Relaxed structures: SiP2

One point defect at a time was put into SiP2: Si vacancy (site 1 of 2); Si vacancy (site 2 of 2); Si interstitial. The perfect cell has 48 atoms. Its lattice was held, and the atoms relaxed.

A neutral Si vacancy (site 1 of 2) in SiP2 (Pbam), 48-atom cell, spin-polarized, relaxed in PBE+D3(BJ) (VASP):
47
Lattice="0 6.8917 0 0 0 9.4519 13.868 0 0" pbc="T T T"
P 5.527 1.712 0.55
P 5.533 5.16 0.564
Si 8.929 0 0.74
Si 8.989 3.443 0.698
P 1.512 1.714 1.027
P 1.567 5.157 1.015
P 11.067 0.04 1.431
P 11.114 3.551 1.489
Si 3.698 1.711 1.901
Si 3.709 5.16 1.913
P 0.588 6.866 2.146
P 0.586 3.447 2.161
P 7.521 0.024 2.519
P 7.55 3.418 2.465
Si 10.71 1.79 2.833
Si 10.652 5.285 2.92
P 4.103 3.428 3.307
P 4.088 6.887 3.315
P 8.509 1.736 3.639
P 8.435 5.157 3.614
Si 1.955 3.425 3.962
Si 1.937 6.88 3.96
P 12.457 1.791 4.221
P 11.841 5.898 4.873
P 1.415 1.708 5.309
P 1.402 5.149 5.284
Si 11.904 3.56 5.464
P 5.401 1.716 5.713
P 5.378 5.157 5.709
P 9.912 6.631 5.86
P 9.752 3.328 6.061
Si 3.256 1.711 6.627
Si 3.225 5.156 6.631
P 6.356 3.444 6.829
P 6.367 6.877 6.821
Si 10.219 1.523 7.284
P 13.261 3.41 7.315
Si 10.084 5.065 7.45
P 13.356 6.768 7.499
P 2.865 3.432 8.037
P 2.873 6.883 8.039
P 12.273 1.61 8.282
P 12.216 5.123 8.395
Si 5.016 3.44 8.662
Si 5.027 6.878 8.656
P 8.486 1.681 8.78
P 8.349 5.167 8.863

A neutral Si vacancy (site 2 of 2) in SiP2 (Pbam), 48-atom cell, spin-polarized, relaxed in PBE+D3(BJ) (VASP):
47
Lattice="0 6.8917 0 0 0 9.4519 13.868 0 0" pbc="T T T"
P 5.547 1.723 0.639
P 5.556 5.169 0.627
Si 8.899 0.018 0.735
Si 8.899 3.428 0.735
P 1.578 5.169 1.047
P 1.57 1.723 1.07
P 11.069 0.021 1.32
P 11.069 3.425 1.32
Si 3.712 1.723 1.994
Si 3.722 5.169 1.971
P 0.596 3.456 2.17
P 0.596 6.882 2.17
P 7.583 0.004 2.589
P 7.583 3.441 2.589
Si 10.7 5.169 2.713
Si 10.704 1.723 2.757
P 4.08 3.455 3.397
P 4.08 6.883 3.397
P 8.568 1.723 3.692
P 8.586 5.169 3.674
Si 1.917 3.459 4.017
Si 1.917 6.878 4.017
P 12.512 1.723 4.106
P 12.432 5.169 4.159
P 1.424 1.723 5.357
P 1.369 5.169 5.41
Si 12.021 0.036 5.513
Si 12.021 3.41 5.513
P 5.378 1.723 5.797
P 5.357 5.169 5.799
P 9.867 0.075 6.201
P 9.867 3.371 6.201
Si 3.239 1.723 6.72
Si 3.221 5.169 6.737
P 6.356 3.449 6.897
P 6.356 6.889 6.897
P 13.475 0.025 7.221
P 13.475 3.421 7.221
Si 10.32 5.169 7.526
P 10.309 1.723 7.698
P 2.865 0.006 8.138
P 2.865 3.44 8.138
P 12.546 5.169 8.293
Si 5.029 0.002 8.74
Si 5.029 3.443 8.74
P 8.338 1.723 8.803
P 8.453 5.169 8.84

A neutral Si interstitial in SiP2 (Pbam), 48-atom cell, relaxed in PBE+D3(BJ) (VASP):
49
Lattice="0 6.8917 0 0 0 9.4519 13.868 0 0" pbc="T T T"
P 5.458 1.723 0.545
P 5.537 5.169 0.532
Si 8.91 3.45 0.783
Si 8.91 6.888 0.783
P 1.357 1.723 0.921
P 1.481 5.169 0.962
P 11.058 3.458 1.417
P 11.058 6.879 1.417
Si 3.493 1.723 1.696
Si 3.657 5.169 1.794
P 0.515 3.464 2.104
P 0.515 6.874 2.104
P 7.661 3.459 2.689
P 7.661 6.879 2.689
Si 10.709 1.723 2.806
Si 10.683 5.169 2.837
P 3.971 0.041 3.179
P 3.971 3.405 3.179
Si 5.806 1.723 3.469
P 8.615 1.723 3.756
P 8.583 5.169 3.795
Si 1.865 0.006 3.943
Si 1.865 3.44 3.943
P 12.497 1.723 4.182
P 12.496 5.169 4.185
P 1.385 1.723 5.296
P 1.408 5.169 5.291
Si 11.971 0.001 5.529
Si 11.971 3.445 5.529
P 5.321 5.169 5.687
P 5.325 1.723 5.875
P 9.819 0.002 6.16
P 9.819 3.444 6.16
Si 3.227 5.169 6.629
Si 3.175 1.723 6.669
P 6.354 3.497 6.773
P 6.354 6.84 6.773
P 13.311 0.002 7.364
P 13.311 3.444 7.364
Si 10.199 1.723 7.57
Si 10.211 5.169 7.565
P 2.858 3.461 8.056
P 2.858 6.877 8.056
P 12.34 1.723 8.473
P 12.351 5.169 8.476
Si 5.019 3.449 8.625
Si 5.019 6.888 8.625
P 8.363 1.723 8.911
P 8.377 5.169 8.897
